Relaxed structures: Zn4HfSiO8

One point defect at a time was put into Zn4HfSiO8: Si interstitial; Zn interstitial; Hf interstitial. The perfect cell has 28 atoms. Its lattice was held, and the atoms relaxed.

A neutral Si interstitial in Zn4HfSiO8 (I-4), 28-atom cell, relaxed in PBEsol (VASP):
29
Lattice="0 0 6.7839 0 -7.154 0 7.154 0 0" pbc="T T T"
Hf 3.556 -3.969 0.255
Zn 1.017 -5.286 0.553
O 5.048 -0.313 0.71
O 2.258 -0.183 0.821
O 5.253 -3.555 1.041
Zn 6.141 -1.894 0.983
O 2.079 -3.611 1.524
Si 3.687 -0.037 1.6
O 3.826 -5.606 2.061
O 7.148 -5.468 2.194
O 0.123 -1.192 2.332
Zn 1.815 -2.01 2.599
Zn 5.448 -4.587 2.652
O 3.56 -1.185 2.773
Zn 2.037 -4.756 3.172
Hf 0.127 -6.9 3.591
O 5.577 -3.287 4.084
O 1.166 -3.153 4.07
Zn 4.435 -1.735 4.41
O 5.648 -0.259 4.461
Si 6.979 -3.481 4.918
O 1.642 -0.179 4.922
O 6.868 -5.132 5.238
Si 2.188 -5.767 5.275
O 3.801 -5.501 5.697
O 3.402 -2.44 5.868
Zn 5.516 -6.325 6.033
O 0.012 -2.473 6.207
Zn 1.733 -1.564 6.3

A neutral Zn interstitial in Zn4HfSiO8 (I-4), 28-atom cell, relaxed in PBEsol (VASP):
29
Lattice="0 0 6.7839 0 -7.154 0 7.154 0 0" pbc="T T T"
Zn 1.152 -5.435 0.615
O 5.048 -0.167 0.677
O 2.164 -7.077 0.872
O 1.986 -3.677 0.884
Zn 6.021 -1.846 0.865
O 4.899 -3.432 1.076
Si 3.683 -0.023 1.595
O 0.049 -5.307 2.35
O 0.086 -1.763 2.374
O 3.903 -5.839 2.486
Zn 3.309 -3.207 2.594
O 3.652 -1.308 2.588
Zn 5.396 -4.597 2.697
Zn 0.931 -3.455 2.708
Hf 0.228 -7.136 3.19
Zn 2.724 -5.275 4.006
Zn 4.762 -1.626 4.202
O 5.801 -3.407 4.349
O 5.855 -0.046 4.348
O 1.631 -6.905 4.457
O 1.385 -3.733 4.664
Si 7.092 -3.529 5.396
O 3.72 -5.33 5.666
O 3.507 -1.805 5.655
Zn 5.404 -6.191 5.918
Zn 1.78 -0.989 5.949
O 0.083 -2.064 6.149
O 6.835 -4.902 6.275
Hf 3.508 -3.576 6.459

A neutral Hf interstitial in Zn4HfSiO8 (I-4), 28-atom cell, relaxed in PBEsol (VASP):
29
Lattice="0 0 6.7839 0 -7.154 0 7.154 0 0" pbc="T T T"
Zn 1.318 -5.422 0.4
Zn 5.857 -1.883 0.833
O 5.04 -0.108 0.863
O 2.062 -7.145 0.983
O 2 -3.629 1.036
O 4.758 -3.435 0.961
Si 3.577 -0.033 1.658
O 0.327 -5.528 2.203
O 7.15 -1.819 2.366
O 3.697 -5.803 2.537
Zn 3.507 -3.243 2.46
O 3.558 -1.306 2.693
Hf 0.719 -3.618 2.813
Zn 5.39 -4.735 2.883
Hf 0.074 -0.037 3.22
O 2.368 -3.746 4.008
Zn 2.791 -5.745 4.222
O 5.68 -7.036 4.383
Zn 4.465 -1.364 4.421
O 1.409 -7.028 4.558
O 5.097 -3.184 5.087
Si 6.756 -3.453 5.219
O 3.263 -1.57 5.877
O 3.499 -5.484 5.968
Zn 5.373 -6.065 6.106
O 6.906 -4.868 6.163
O 7.135 -2.127 6.207
Zn 1.501 -1.012 6.157
Hf 3.424 -3.489 6.275
